BiTaS4 (Pnna)

BiTaS4 was modelled from BiTaO4 (Pnna) by replacing O by S.

Structure relaxed by PBEsol in the program VASP. Also run on that structure: the hybrid HSE06 (VASP), r2SCAN (VASP) and the hybrid HSEsol (VASP).

Computing times, on virtual CPUs of a shared Intel Xeon server
Method | k-points | One run
PBEsol (VASP) | 3×2×3 | 6.9 min on 2 CPUs
r2SCAN (VASP) | 3×2×3 | 5.2 min on 4 CPUs
HSE06 (VASP) | 2×1×2 | 4.1 min on 16 CPUs
HSEsol (VASP) | 2×1×2 | 4.3 min on 16 CPUs
One run is the wall time to compute the 24-atom cell from scratch, at fixed geometry with those k-points, plus any analysis of its bands, orbitals and charges, which differs between methods.

An atom moved by 1.0 Å as the cell relaxed, so its bonds may not be those that it was built with. A machine-learned potential finds that this structure, once disturbed, distorts and gains at least 19 meV per atom. Spin-orbit coupling is left out of the properties listed below, though the crystal holds Bi. The formation energy's elemental references include the S8 molecule. Optical values are for the mean permittivity over polarisations, from direct transitions, broadened by 0.1 eV or more, and lack excitons, local fields and phonons. They have a k-mesh of their own (4×4×4), which can leave them a few per cent off. For HSE06 and HSEsol they come from the transitions of PBEsol, all moved by the difference between the direct gaps, which can jump by a few tenths of an eV where that gap changes its k-point or its bands. The onset of absorption is not the band gap. In tests on known crystals, it was typically 23% too low in PBEsol and 8% too low in r2SCAN, but 9% too high with the hybrid HSE06. In tests on known crystals, the index and extinction at 193 nm were typically 0.1 off, and at times 0.6. A method whose gap is too narrow can find absorption in a crystal that is really transparent at that wavelength. HSEsol is HSE06's screened hybrid on PBEsol in place of PBE.

Property | PBEsol | HSE06 | r2SCAN | HSEsol
Band gap (eV) | 0.08 | 0.60 | 0.29 | 0.53
Formation energy (eV/atom) | −0.542 | n/a | n/a | n/a
Volume per atom (Å³) | 22.78 | n/a | n/a | n/a
Onset of strong absorption (10 per μm), in eV | 1.03 | 1.45 | 1.22 | 1.39
Reflectance at 589 nm (%) | 53.8 | 51.0 | 50.2 | 51.1
Refractive index at 589 nm | 3.78 | 4.75 | 4.26 | 4.70
Extinction coefficient at 193 nm | 1.63 | 1.77 | 1.70 | 1.77

The PBEsol gap is so narrow that the bands may be crossed or inverted. The machine-learned potential MACE-MPA-0 has no result, as it relaxes the crystal to another structure.

Orthorhombic, Pnna (No. 52), with a = 7.072 Å, b = 14.230 Å, c = 5.433 Å
S 8e (0.977, 0.1169, 0.023), 8e (0.241, 0.1798, 0.501)
Ta 4d (0.000, 1/4, 3/4)
Bi 4c (1/4, 0, 0.214)

Ta has 6 S at 2.39 to 2.50 Å; Bi has 6 S at 2.64 to 3.00 Å.